Relaxed structures: Pt3In

In Pt3In, every In atom was replaced by Al, Zn or Ga. Each began in the structure of Pt3In, and the atoms and the lattice relaxed within its symmetry.

Pt3Al (Pm-3m), held on the lattice of Pt3In, relaxed in PBEsol (VASP):
{"group": "Pm-3m", "cell": {"a": 3.993}, "sites": [["Al", "1a", 0, 0, 0], ["Pt", "3c", 0, 0.5, 0.5]]}
